Relaxed structures: PtNi3Al4

One point defect at a time was put into PtNi3Al4: Al vacancy (13-fold site); Pt-on-Al antisite (13-fold site); Al-on-Pt antisite. The perfect cell has 32 atoms. Its lattice was held, and the atoms relaxed.

PtNi3Al4 (P4/mmm), relaxed in r2SCAN (VASP):
{"group": "P4/mmm", "cell": {"a": 2.881, "c": 11.943}, "sites": [["Al", "2h", 0.5, 0.5, 0.1196], ["Al", "2h", 0.5, 0.5, 0.3578], ["Ni", "1a", 0, 0, 0], ["Ni", "2g", 0, 0, 0.2385], ["Pt", "1b", 0, 0, 0.5]]}

A neutral Al vacancy (13-fold site) in PtNi3Al4 (P4/mmm), 32-atom cell, relaxed in r2SCAN (VASP):
{"group": "I4mm", "cell": {"a": 5.762, "c": 23.887}, "sites": [["Al", "2a", 0, 0, 0.0675], ["Al", "2a", 0, 0, 0.1904], ["Al", "2a", 0, 0, 0.3124], ["Al", "2a", 0, 0, 0.5695], ["Al", "2a", 0, 0, 0.69], ["Al", "2a", 0, 0, 0.8112], ["Al", "2a", 0, 0, 0.9299], ["Al", "4b", 0, 0.5, 0.0699], ["Al", "4b", 0, 0.5, 0.1902], ["Al", "4b", 0, 0.5, 0.311], ["Al", "4b", 0, 0.5, 0.4296], ["Ni", "8c", 0.2487, 0.2487, 0.8704], ["Ni", "8c", 0.2491, 0.2491, 0.1298], ["Ni", "8c", 0.2499, 0.2499, 0.2508], ["Pt", "8c", 0.2481, 0.2481, 0.4985]]}

A neutral Al vacancy (13-fold site) in PtNi3Al4 (P4/mmm), 32-atom cell, relaxed in PBEsol (VASP):
{"group": "I4mm", "cell": {"a": 5.759, "c": 23.887}, "sites": [["Al", "2a", 0, 0, 0.0673], ["Al", "2a", 0, 0, 0.1904], ["Al", "2a", 0, 0, 0.3127], ["Al", "2a", 0, 0, 0.5694], ["Al", "2a", 0, 0, 0.69], ["Al", "2a", 0, 0, 0.8113], ["Al", "2a", 0, 0, 0.93], ["Al", "4b", 0, 0.5, 0.0698], ["Al", "4b", 0, 0.5, 0.1902], ["Al", "4b", 0, 0.5, 0.311], ["Al", "4b", 0, 0.5, 0.4297], ["Ni", "8c", 0.2489, 0.2489, 0.8706], ["Ni", "8c", 0.249, 0.249, 0.1297], ["Ni", "8c", 0.2498, 0.2498, 0.2508], ["Pt", "8c", 0.2479, 0.2479, 0.4985]]}

A neutral Pt-on-Al antisite (13-fold site) in PtNi3Al4 (P4/mmm), 32-atom cell, relaxed in r2SCAN (VASP):
{"group": "I4mm", "cell": {"a": 5.762, "c": 23.887}, "sites": [["Al", "2a", 0, 0, 0.0709], ["Al", "2a", 0, 0, 0.1899], ["Al", "2a", 0, 0, 0.3133], ["Al", "2a", 0, 0, 0.5726], ["Al", "2a", 0, 0, 0.6903], ["Al", "2a", 0, 0, 0.8057], ["Al", "2a", 0, 0, 0.9317], ["Al", "4b", 0, 0.5, 0.0724], ["Al", "4b", 0, 0.5, 0.1903], ["Al", "4b", 0, 0.5, 0.3086], ["Al", "4b", 0, 0.5, 0.4286], ["Ni", "8c", 0.2331, 0.2331, 0.8662], ["Ni", "8c", 0.2459, 0.2459, 0.2494], ["Ni", "8c", 0.2499, 0.2499, 0.6315], ["Pt", "2a", 0, 0, 0.4224], ["Pt", "8c", 0.2498, 0.2498, 0.5038]]}

A neutral Pt-on-Al antisite (13-fold site) in PtNi3Al4 (P4/mmm), 32-atom cell, relaxed in PBEsol (VASP):
{"group": "I4mm", "cell": {"a": 5.759, "c": 23.887}, "sites": [["Al", "2a", 0, 0, 0.0706], ["Al", "2a", 0, 0, 0.1898], ["Al", "2a", 0, 0, 0.3138], ["Al", "2a", 0, 0, 0.5724], ["Al", "2a", 0, 0, 0.6904], ["Al", "2a", 0, 0, 0.8057], ["Al", "2a", 0, 0, 0.932], ["Al", "4b", 0, 0.5, 0.0722], ["Al", "4b", 0, 0.5, 0.1903], ["Al", "4b", 0, 0.5, 0.3087], ["Al", "4b", 0, 0.5, 0.4287], ["Ni", "8c", 0.233, 0.233, 0.8665], ["Ni", "8c", 0.2455, 0.2455, 0.2495], ["Ni", "8c", 0.2498, 0.2498, 0.6314], ["Pt", "2a", 0, 0, 0.4227], ["Pt", "8c", 0.2494, 0.2494, 0.5034]]}

A neutral Al-on-Pt antisite in PtNi3Al4 (P4/mmm), 32-atom cell, relaxed in r2SCAN (VASP):
{"group": "I4/mmm", "cell": {"a": 5.762, "c": 23.887}, "sites": [["Al", "2a", 0, 0, 0], ["Al", "16m", 0.2457, 0.2457, 0.4274], ["Al", "16m", 0.2486, 0.2486, 0.1906], ["Ni", "4d", 0, 0.5, 0.25], ["Ni", "4e", 0, 0, 0.1283], ["Ni", "4e", 0, 0, 0.2499], ["Ni", "4e", 0, 0, 0.3671], ["Ni", "8g", 0, 0.5, 0.1313], ["Pt", "2b", 0, 0, 0.5], ["Pt", "4c", 0, 0.5, 0]]}

A neutral Al-on-Pt antisite in PtNi3Al4 (P4/mmm), 32-atom cell, relaxed in PBEsol (VASP):
{"group": "I4/mmm", "cell": {"a": 5.759, "c": 23.887}, "sites": [["Al", "2a", 0, 0, 0], ["Al", "16m", 0.2455, 0.2455, 0.4274], ["Al", "16m", 0.2485, 0.2485, 0.1906], ["Ni", "4d", 0, 0.5, 0.25], ["Ni", "4e", 0, 0, 0.1283], ["Ni", "4e", 0, 0, 0.2499], ["Ni", "4e", 0, 0, 0.3669], ["Ni", "8g", 0, 0.5, 0.1314], ["Pt", "2b", 0, 0, 0.5], ["Pt", "4c", 0, 0.5, 0]]}
